Computed properties of TiMoCN (R3m)

The starting structure is that of NbN (Fm-3m), with half of the N replaced by C and Nb replaced by equal parts of Ti and Mo in one ordered arrangement.

Method
PBE: plane-wave DFT (GPAW), gave the structure
PET-MAD-S 1.6: machine-learned potential, relaxed for itself
BLYP: plane-wave DFT (VASP), relaxed for itself

Computing times, on virtual CPUs of a shared server
Method | k-points | One run
PBE (GPAW) | 16×16×16 | 2.8 min on 8 CPUs
BLYP (VASP) | 16×16×16 | not given
TPSS (VASP) | 16×16×16 | not given
PET-MAD-S 1.6 | n/a | under 1 s on 1 CPU
One run is the wall time to compute the 4-atom cell from scratch, at fixed geometry with those k-points, plus any analysis of its bands, orbitals and charges, which differs between methods.

A machine-learned potential finds that this structure, once disturbed, distorts and gains at least 27 meV per atom. The density of states is a broadened average over interpolated bands, and can be 20% or more from the value at the Fermi level itself. The formation energy's elemental references include diamond-cubic C. The Fermi velocity is from interpolated bands, which at times puts it 10 to 20% too low.

Structure
{"space_group": "R3m (No. 160, hexagonal axes)", "abc_angstrom": [3.041, 3.041, 15.092], "angles": [90, 90, 120], "sites": [["C", "3a", 0, 0, 0.9982], ["N", "3a", 0, 0, 0.5038], ["Ti", "3a", 0, 0, 0.2535], ["Mo", "3a", 0, 0, 0.7445]]}

Stability
At 0 K, PET-MAD-S 1.6 finds it unstable, with imaginary vibration in a supercell of 32 atoms (down to 262i cm⁻¹).

Properties
Formation energy (eV/atom): PBE gives −0.735, PET-MAD-S 1.6 gives −0.889, BLYP gives −0.729
Volume per atom (Å³): PBE gives 10.08, PET-MAD-S 1.6 gives 10.02, BLYP gives 10.47
Bulk modulus (GPa): PET-MAD-S 1.6 gives 277
Density of states at E_F (states/eV per atom): PBE gives 0.40, BLYP gives 0.43
Mean Fermi velocity (10⁵ m/s): PBE gives 5.1, BLYP gives 4.8

It has no band gap in PBE, and the states at the Fermi level are mainly Mo d and Ti d.